Nb2PBr (Amm2)

This crystal was derived from V2PBr (P-6m2; itself made from VSe by substitution) by replacing V by Nb.

VASP relaxed the cell in PBE, with PBE PAW potentials (P, Br, Nb_sv), a 500 eV cutoff, Gaussian smearing of 0.1 eV. That geometry also served for r2SCAN (our DFT code). A copy was also relaxed with the machine-learned potential MACE-MPA-0 and RPBE (our DFT code).

Computing times, on virtual CPUs of a shared Intel Xeon (Granite Rapids) server
Method | k-points | One run
PBE (VASP) | 11×6×7 | not given
RPBE (our DFT code) | 11×6×7 | 55 s on 1 CPU
r2SCAN (our DFT code) | 11×6×7 | 2.5 min on 1 CPU
HSE03 (our DFT code) | 6×4×4 | 2.1 min on 4 CPUs
MACE-MPA-0 | n/a | under 1 s on 1 CPU
One run is the wall time to compute the 8-atom cell from scratch, at fixed geometry with those k-points, plus any analysis of its bands, orbitals and charges, which differs between methods.

The cell's proportions changed by 29% as it relaxed. The relaxed crystal lies within 0.1 Å of the higher symmetry P-6m2. In a test of crystals so near a higher symmetry, about one in twenty had stopped over 1 meV per atom short of its minimum. The density of states is a broadened average over interpolated bands, and can be 20% or more from the value at the Fermi level itself. The formation energy's elemental references include the Br2 molecule and orthorhombic P.

Property | PBE | MACE-MPA-0 | r2SCAN | RPBE
Formation energy (eV/atom) | −0.444 | −0.533 | n/a | −0.353
Volume per atom (Å³) | 18.14 | 17.76 | n/a | 18.70
Bulk modulus (GPa) | n/a | 102 | n/a | n/a
Density of states within 0.4 eV of E_F (states/eV per atom) | 0.83 | n/a | 0.75 | 0.82

It has no band gap in PBE, and the states at the Fermi level are mainly Nb d.

At 0 K, MACE-MPA-0 finds it unstable, with imaginary vibration in a supercell of 64 atoms (down to 40i cm⁻¹).

The crystal is orthorhombic (Amm2). Its 8-atom cell in fractional coordinates:
a, b, c = 3.36, 7.385, 5.848 Å; α, β, γ = 90°, 90°, 90°
P 0.5 0.5 0.8326
P 0 0.5 0.3326
Nb 0 0.7064 0.0002
Nb 0 0.2936 0.0002
Nb 0.5 0.7064 0.5002
Nb 0.5 0.2936 0.5002
Br 0 0 0.667
Br 0.5 0 0.167